Relaxed structures: TaNb4N5

The amount of C in TaNb4N5 was varied, by putting it in place of one N atom (site 3 of 5) in cells of 20 and 10 atoms. In each cell the atoms and the lattice relaxed.

TaNb4N5 (Amm2), relaxed in optB86b-vdW (VASP):
{"group": "Amm2", "cell": {"a": 2.893, "b": 2.96, "c": 25.628}, "sites": [["N", "2a", 0, 0, 0.1347], ["N", "2a", 0, 0, 0.3332], ["N", "2a", 0, 0, 0.5334], ["N", "2a", 0, 0, 0.7321], ["N", "2a", 0, 0, 0.9333], ["Nb", "2b", 0.5, 0, 0.0667], ["Nb", "2b", 0.5, 0, 0.2664], ["Nb", "2b", 0.5, 0, 0.4667], ["Nb", "2b", 0.5, 0, 0.8665], ["Ta", "2b", 0.5, 0, 0.667]]}

TaNb4N5 (Amm2), relaxed in LDA (SIESTA):
{"group": "Amm2", "cell": {"a": 2.848, "b": 2.921, "c": 25.299}, "sites": [["N", "2a", 0, 0, 0.1343], ["N", "2a", 0, 0, 0.3332], ["N", "2a", 0, 0, 0.5334], ["N", "2a", 0, 0, 0.7324], ["N", "2a", 0, 0, 0.9333], ["Nb", "2b", 0.5, 0, 0.0667], ["Nb", "2b", 0.5, 0, 0.2665], ["Nb", "2b", 0.5, 0, 0.4667], ["Nb", "2b", 0.5, 0, 0.8666], ["Ta", "2b", 0.5, 0, 0.6669]]}

C substituting for N (site 3 of 5) in TaNb4N5 (Amm2), 10% C, relaxed in r2SCAN (VASP):
20
Lattice="2.873 2.9591 -0.0001 -2.873 2.9591 -0.0001 0 -1.4797 12.8262" pbc="T T T"
Nb -1.437 1.48 0.851
Nb 1.437 1.48 0.851
N 0 0 1.702
N 0 2.959 1.701
Nb -1.436 2.959 3.409
Nb 1.436 2.959 3.409
N 0 1.49 4.253
N 0 4.428 4.253
Nb -1.436 1.479 5.989
Nb 1.436 1.479 5.989
C 0 0 6.873
N 0 2.959 6.866
Ta -1.443 2.959 8.551
Ta 1.443 2.959 8.551
N 0 1.472 9.407
N 0 4.445 9.407
Nb -1.436 1.479 11.125
Nb 1.436 1.479 11.125
N 0 0 11.974
N 0 2.959 11.974

C substituting for N (site 3 of 5) in TaNb4N5 (Amm2), 10% C, relaxed in PBEsol (Quantum ESPRESSO):
20
Lattice="2.8537 2.9394 -0.0001 -2.8537 2.9394 -0.0001 0 -1.4701 12.7392" pbc="T T T"
Nb -1.427 1.47 0.846
Nb 1.427 1.47 0.846
N 0 0 1.69
N 0 2.939 1.689
Nb -1.427 2.939 3.386
Nb 1.427 2.939 3.386
N 0 1.479 4.226
N 0 4.399 4.226
Nb -1.427 1.469 5.945
Nb 1.427 1.469 5.945
C 0 0 6.823
N 0 2.939 6.817
Ta -1.431 2.939 8.495
Ta 1.431 2.939 8.495
N 0 1.462 9.344
N 0 4.416 9.344
Nb -1.427 1.469 11.051
Nb 1.427 1.469 11.051
N 0 0 11.893
N 0 2.939 11.893

C substituting for N (site 3 of 5) in TaNb4N5 (Amm2), 10% C, relaxed in LDA (SIESTA):
20
Lattice="2.8433 2.9289 -0.0002 -2.8433 2.9289 -0.0002 0 -1.4653 12.6925" pbc="T T T"
Nb -1.422 1.465 0.841
Nb 1.422 1.465 0.841
N 0 0 1.684
N 0 2.929 1.683
Nb -1.422 2.929 3.374
Nb 1.422 2.929 3.374
N 0 1.474 4.213
N 0 4.384 4.213
Nb -1.422 1.464 5.926
Nb 1.422 1.464 5.926
C 0 -0.001 6.804
N 0 2.928 6.799
Ta -1.426 2.928 8.464
Ta 1.426 2.928 8.464
N 0 1.457 9.303
N 0 4.399 9.303
Nb -1.422 1.464 11.007
Nb 1.422 1.464 11.007
N 0 -0.001 11.847
N 0 2.928 11.847

C substituting for N (site 3 of 5) in TaNb4N5 (Amm2), 20% C, relaxed in r2SCAN (VASP):
10
Lattice="-2.8713 0 0 0 2.9729 0 0 -1.4865 -12.8514" pbc="T T T"
Nb -1.436 0 -12.001
N 0 1.486 -11.154
Nb -1.436 1.486 -9.447
N 0 0 -8.614
Nb -1.436 0 -6.848
C 0 1.486 -5.964
Ta -1.436 1.486 -4.276
N 0 0 -3.405
Nb -1.436 0 -1.697
N 0 1.486 -0.851

C substituting for N (site 3 of 5) in TaNb4N5 (Amm2), 20% C, relaxed in PBEsol (Quantum ESPRESSO):
10
Lattice="-2.8528 0 0 0 2.9527 0 0 -1.4764 -12.7573" pbc="T T T"
Nb -1.426 0 -11.912
N 0 1.476 -11.073
Nb -1.426 1.476 -9.376
N 0 0 -8.548
Nb -1.426 0 -6.802
C 0 1.476 -5.923
Ta -1.426 1.476 -4.243
N 0 0 -3.381
Nb -1.426 0 -1.684
N 0 1.476 -0.845

C substituting for N (site 3 of 5) in TaNb4N5 (Amm2), 20% C, relaxed in optB86b-vdW (VASP):
10
Lattice="-2.8863 0 0 0 2.9802 0 0 -1.4901 -12.8855" pbc="T T T"
Nb -1.443 0 -12.033
N 0 1.49 -11.184
Nb -1.443 1.49 -9.468
N 0 0 -8.629
Nb -1.443 0 -6.863
C 0 1.49 -5.97
Ta -1.443 1.49 -4.288
N 0 0 -3.429
Nb -1.443 0 -1.706
N 0 1.49 -0.857

C substituting for N (site 3 of 5) in TaNb4N5 (Amm2), 20% C, relaxed in LDA (SIESTA):
10
Lattice="-2.8422 0 0 0 2.9422 0 0 -1.4711 -12.7097" pbc="T T T"
Nb -1.421 0 -11.868
N 0 1.471 -11.032
Nb -1.421 1.471 -9.34
N 0 0 -8.513
Nb -1.421 0 -6.774
C 0 1.471 -5.895
Ta -1.421 1.471 -4.227
N 0 0 -3.375
Nb -1.421 0 -1.681
N 0 1.471 -0.844
